Relaxed structures: YTaSe4

In YTaSe4 at 1.5 GPa, every Ta atom was replaced by V, Nb or Sb. Each began in the structure of YTaSe4, and the atoms and the lattice relaxed at 1.5 GPa within its symmetry.

YTaSe4 (Cmc21), at 1.5 GPa, relaxed in PBE (VASP):
{"group": "Cmc2_1", "cell": {"a": 5.03, "b": 17.374, "c": 6.807}, "sites": [["Se", "4a", 0, 0.0969, 0.7369], ["Se", "4a", 0, 0.2776, 0.4496], ["Se", "4a", 0, 0.3343, 0.9175], ["Se", "4a", 0, 0.4622, 0.5975], ["Ta", "4a", 0, 0.4026, 0.2454], ["Y", "4a", 0, 0.1721, 0.1197]]}

YTaSe4 (Cmc21), at 1.5 GPa, relaxed in r2SCAN (GPAW) (doubtful: it relaxed to a cell whose proportions differ from the given one's by over 8%):
{"group": "Cmc2_1", "cell": {"a": 4.961, "b": 18.955, "c": 6.87}, "sites": [["Se", "4a", 0, 0.1048, 0.7994], ["Se", "4a", 0, 0.2912, 0.443], ["Se", "4a", 0, 0.341, 0.9138], ["Se", "4a", 0, 0.4765, 0.5704], ["Ta", "4a", 0, 0.4118, 0.2148], ["Y", "4a", 0, 0.201, 0.1252]]}

YVSe4 (Cmc21), at 1.5 GPa, spin-polarized, relaxed in PBE (VASP):
{"group": "Cmc2_1", "cell": {"a": 4.702, "b": 18.327, "c": 6.491}, "sites": [["Se", "4a", 0, 0.0887, 0.7306], ["Se", "4a", 0, 0.2826, 0.4201], ["Se", "4a", 0, 0.3583, 0.9061], ["Se", "4a", 0, 0.4604, 0.6183], ["V", "4a", 0, 0.4096, 0.2589], ["Y", "4a", 0, 0.156, 0.1325]]}

YNbSe4 (Cmc21), at 1.5 GPa, relaxed in PBE (VASP):
{"group": "Cmc2_1", "cell": {"a": 4.916, "b": 18.022, "c": 6.695}, "sites": [["Nb", "4a", 0, 0.4038, 0.2533], ["Se", "4a", 0, 0.0983, 0.7312], ["Se", "4a", 0, 0.2773, 0.4452], ["Se", "4a", 0, 0.3493, 0.8988], ["Se", "4a", 0, 0.4623, 0.6046], ["Y", "4a", 0, 0.1616, 0.1335]]}

YSbSe4 (Cmc21), at 1.5 GPa, relaxed in PBE (VASP):
{"group": "Cmc2_1", "cell": {"a": 5.021, "b": 18.206, "c": 7.148}, "sites": [["Sb", "4a", 0, 0.4164, 0.2007], ["Se", "4a", 0, 0.1282, 0.7622], ["Se", "4a", 0, 0.2924, 0.4526], ["Se", "4a", 0, 0.3209, 0.9146], ["Se", "4a", 0, 0.4456, 0.5899], ["Y", "4a", 0, 0.1768, 0.1466]]}

YSbSe4 (Cmc21), at 1.5 GPa, relaxed in r2SCAN (GPAW):
{"group": "Cmc2_1", "cell": {"a": 5.073, "b": 18.367, "c": 6.966}, "sites": [["Sb", "4a", 0, 0.4135, 0.2062], ["Se", "4a", 0, 0.1239, 0.7591], ["Se", "4a", 0, 0.2943, 0.4491], ["Se", "4a", 0, 0.3229, 0.9154], ["Se", "4a", 0, 0.454, 0.591], ["Y", "4a", 0, 0.1811, 0.1457]]}
